Crystal record: Mn2Tl3V3O14 (P31m)

The starting structure is that of Tl3V5O14 (P31m), with the V on one of its sites replaced by Mn.

Method
VASP relaxed the atoms and the lattice in PBE+U, with PBE PAW potentials (O, V_pv, Mn_pv, Tl_d), a 520 eV cutoff, Gaussian smearing of 0.05 eV, U = 3.25 eV on V d, U = 3.9 eV on Mn d and 3×3×4 k-points along the computed cell's own vectors. r2SCAN was run once at that geometry, with no U, from the same starting spins. The spins are collinear and spin–orbit coupling is left out, so no moment has an orbital part. An atom's moment is the part within a sphere round it, so the atoms' moments needn't add up to the cell's. In a test, such moments on V to Ni lay typically 0.2 to 0.4 μB from measured ordered moments. In a test, a search of spin orders like the one below ended with antiparallel spins for three in four known antiferromagnets, and with parallel ones for seven in eight ferromagnets.

Computing times, on virtual CPUs of a shared Intel Xeon server
Method | k-points | Work | Runs | Total CPU time
PBE+U (VASP) | 3×3×4 | 1 cell of 22 atoms, relaxed | 5 | 83 min
r2SCAN (VASP) | 3×3×4 | 1 cell of 22 atoms, fixed geometry | 1 | 43 min
A total includes any relaxation, mostly from another method's geometry, and further runs for band edges, spin states, other properties or references, whose cells and meshes can differ.

The PBE+U formation energy is against the pure elements, each relaxed by the same method but with no U on V or Mn. It includes the fitted corrections of Wang et al. (2021) that the Materials Project uses: −0.687 eV for each O, −1.700 eV for each V and −1.668 eV for each Mn. In a test on known compounds, such values lay typically 0.05 eV per atom from measured enthalpies, and over 0.18 in one case of ten. It doesn't show whether the crystal is stable against other compounds.

Results
Net spin moment of the 22-atom cell: PBE+U gives 4.00 μB, r2SCAN gives 3.99 μB
Formation energy: PBE+U gives −1.776 eV/atom
Volume: PBE+U gives 16.47 Å³ per atom

In PBE+U the state given has parallel spins, and a gap at the computed k-points. Its spins started with sizes of 3 μB on V and 5 μB on Mn. The crystal was first relaxed from a start with parallel spins, and one other pattern of signs was then tried at that geometry. The first state is the one given. The other had antiparallel spins that cancel, and lay 6 meV per atom of Mn above it. So small a difference leaves the true order open. The relaxation kept the symmetry of the atoms and their starting spins. Any distortions of under 0.02 Å were then averaged out.

Structure
The crystal is trigonal (P31m). Its 22-atom cell in JSON:
{"lattice_angstrom": [[8.7106, 0.0, 0.0], [-4.3553, 7.5436, 0.0], [0.0, 0.0, 5.5144]], "species": ["O", "O", "O", "O", "O", "O", "O", "O", "O", "O", "O", "O", "O", "O", "V", "V", "V", "Mn", "Mn", "Tl", "Tl", "Tl"], "fractional": [[0.3333, 0.6667, 0.9968], [0.6667, 0.3333, 0.9968], [0.7495, 0.7495, 0.9922], [0.0, 0.2505, 0.9922], [0.2505, 0.0, 0.9922], [0.1709, 0.1709, 0.3522], [0.0, 0.8291, 0.3522], [0.8291, 0.0, 0.3522], [0.5329, 0.7016, 0.4139], [0.1687, 0.4671, 0.4139], [0.2984, 0.8313, 0.4139], [0.8313, 0.2984, 0.4139], [0.4671, 0.1687, 0.4139], [0.7016, 0.5329, 0.4139], [0.2311, 0.0, 0.2865], [0.7689, 0.7689, 0.2865], [0.0, 0.2311, 0.2865], [0.6667, 0.3333, 0.2928], [0.3333, 0.6667, 0.2928], [0.3966, 0.3966, 0.7481], [0.0, 0.6034, 0.7481], [0.6034, 0.0, 0.7481]]}

Spin moments in μB, in the same order of atoms:
PBE+U: −0.03 −0.03 −0.01 −0.01 −0.01 0.00 0.00 0.00 0.00 0.00 0.00 0.00 0.00 0.00 0.05 0.05 0.05 1.90 1.90 0.00 0.00 0.00
r2SCAN: 0.06 0.06 −0.01 −0.01 −0.01 0.01 0.01 0.01 0.04 0.04 0.04 0.04 0.04 0.04 0.06 0.06 0.06 1.63 1.63 0.00 0.00 0.00